Relaxed structures: Rb2NaRhF6

In Rb2NaRhF6, every Na atom was replaced by Li, Cs or Tl. Each began in the structure of Rb2NaRhF6, and the atoms and the lattice relaxed within its symmetry.

Rb2NaRhF6 (Fm-3m), relaxed in MS1 (VASP):
{"group": "Fm-3m", "cell": {"a": 8.562}, "sites": [["F", "24e", 0, 0, 0.2661], ["Na", "4a", 0, 0, 0], ["Rb", "8c", 0.25, 0.25, 0.25], ["Rh", "4b", 0, 0, 0.5]]}

Rb2NaRhF6 (Fm-3m), relaxed in B1WC (VASP):
{"group": "Fm-3m", "cell": {"a": 8.454}, "sites": [["F", "24e", 0, 0, 0.2669], ["Na", "4a", 0, 0, 0], ["Rb", "8c", 0.25, 0.25, 0.25], ["Rh", "4b", 0, 0, 0.5]]}

Rb2NaRhF6 (Fm-3m), relaxed in optB88-vdW (SIESTA):
{"group": "Fm-3m", "cell": {"a": 8.521}, "sites": [["F", "24e", 0, 0, 0.2641], ["Na", "4a", 0, 0, 0], ["Rb", "8c", 0.25, 0.25, 0.25], ["Rh", "4b", 0, 0, 0.5]]}

Rb2LiRhF6 (Fm-3m), relaxed in MS1 (VASP):
{"group": "Fm-3m", "cell": {"a": 8.308}, "sites": [["F", "24e", 0, 0, 0.2578], ["Li", "4a", 0, 0, 0], ["Rb", "8c", 0.25, 0.25, 0.25], ["Rh", "4b", 0, 0, 0.5]]}

Rb2LiRhF6 (Fm-3m), relaxed in B1WC (VASP):
{"group": "Fm-3m", "cell": {"a": 8.174}, "sites": [["F", "24e", 0, 0, 0.2579], ["Li", "4a", 0, 0, 0], ["Rb", "8c", 0.25, 0.25, 0.25], ["Rh", "4b", 0, 0, 0.5]]}

Rb2LiRhF6 (Fm-3m), relaxed in optB88-vdW (SIESTA):
{"group": "Fm-3m", "cell": {"a": 8.26}, "sites": [["F", "24e", 0, 0, 0.2555], ["Li", "4a", 0, 0, 0], ["Rb", "8c", 0.25, 0.25, 0.25], ["Rh", "4b", 0, 0, 0.5]]}

Rb2CsRhF6 (Fm-3m), unstable to distortion according to a learned potential, relaxed in MS1 (VASP):
{"group": "Fm-3m", "cell": {"a": 9.497}, "sites": [["Cs", "4a", 0, 0, 0], ["F", "24e", 0, 0, 0.2901], ["Rb", "8c", 0.25, 0.25, 0.25], ["Rh", "4b", 0, 0, 0.5]]}

Rb2CsRhF6 (Fm-3m), unstable to distortion according to a learned potential, relaxed in B1WC (VASP):
{"group": "Fm-3m", "cell": {"a": 9.357}, "sites": [["Cs", "4a", 0, 0, 0], ["F", "24e", 0, 0, 0.2899], ["Rb", "8c", 0.25, 0.25, 0.25], ["Rh", "4b", 0, 0, 0.5]]}

Rb2CsRhF6 (Fm-3m), unstable to distortion according to a learned potential, relaxed in optB88-vdW (SIESTA):
{"group": "Fm-3m", "cell": {"a": 9.381}, "sites": [["Cs", "4a", 0, 0, 0], ["F", "24e", 0, 0, 0.2869], ["Rb", "8c", 0.25, 0.25, 0.25], ["Rh", "4b", 0, 0, 0.5]]}

Rb2TlRhF6 (Fm-3m), unstable to distortion according to a learned potential, relaxed in HSE06 (our DFT code):
{"group": "Fm-3m", "cell": {"a": 9.186}, "sites": [["F", "24e", 0, 0, 0.2847], ["Rb", "8c", 0.25, 0.25, 0.25], ["Rh", "4b", 0, 0, 0.5], ["Tl", "4a", 0, 0, 0]]}

Rb2TlRhF6 (Fm-3m), unstable to distortion according to a learned potential, relaxed in PBEsol (our DFT code):
{"group": "Fm-3m", "cell": {"a": 9.055}, "sites": [["F", "24e", 0, 0, 0.2812], ["Rb", "8c", 0.25, 0.25, 0.25], ["Rh", "4b", 0, 0, 0.5], ["Tl", "4a", 0, 0, 0]]}

Rb2TlRhF6 (Fm-3m), unstable to distortion according to a learned potential, relaxed in r2SCAN (our DFT code):
{"group": "Fm-3m", "cell": {"a": 9.095}, "sites": [["F", "24e", 0, 0, 0.2817], ["Rb", "8c", 0.25, 0.25, 0.25], ["Rh", "4b", 0, 0, 0.5], ["Tl", "4a", 0, 0, 0]]}

Rb2TlRhF6 (Fm-3m), unstable to distortion according to a learned potential, relaxed in MS1 (VASP):
{"group": "Fm-3m", "cell": {"a": 9.187}, "sites": [["F", "24e", 0, 0, 0.2823], ["Rb", "8c", 0.25, 0.25, 0.25], ["Rh", "4b", 0, 0, 0.5], ["Tl", "4a", 0, 0, 0]]}

Rb2TlRhF6 (Fm-3m), unstable to distortion according to a learned potential, relaxed in B1WC (VASP):
{"group": "Fm-3m", "cell": {"a": 9.057}, "sites": [["F", "24e", 0, 0, 0.2824], ["Rb", "8c", 0.25, 0.25, 0.25], ["Rh", "4b", 0, 0, 0.5], ["Tl", "4a", 0, 0, 0]]}

Rb2TlRhF6 (Fm-3m), unstable to distortion according to a learned potential, relaxed in optB88-vdW (SIESTA):
{"group": "Fm-3m", "cell": {"a": 9.124}, "sites": [["F", "24e", 0, 0, 0.2799], ["Rb", "8c", 0.25, 0.25, 0.25], ["Rh", "4b", 0, 0, 0.5], ["Tl", "4a", 0, 0, 0]]}
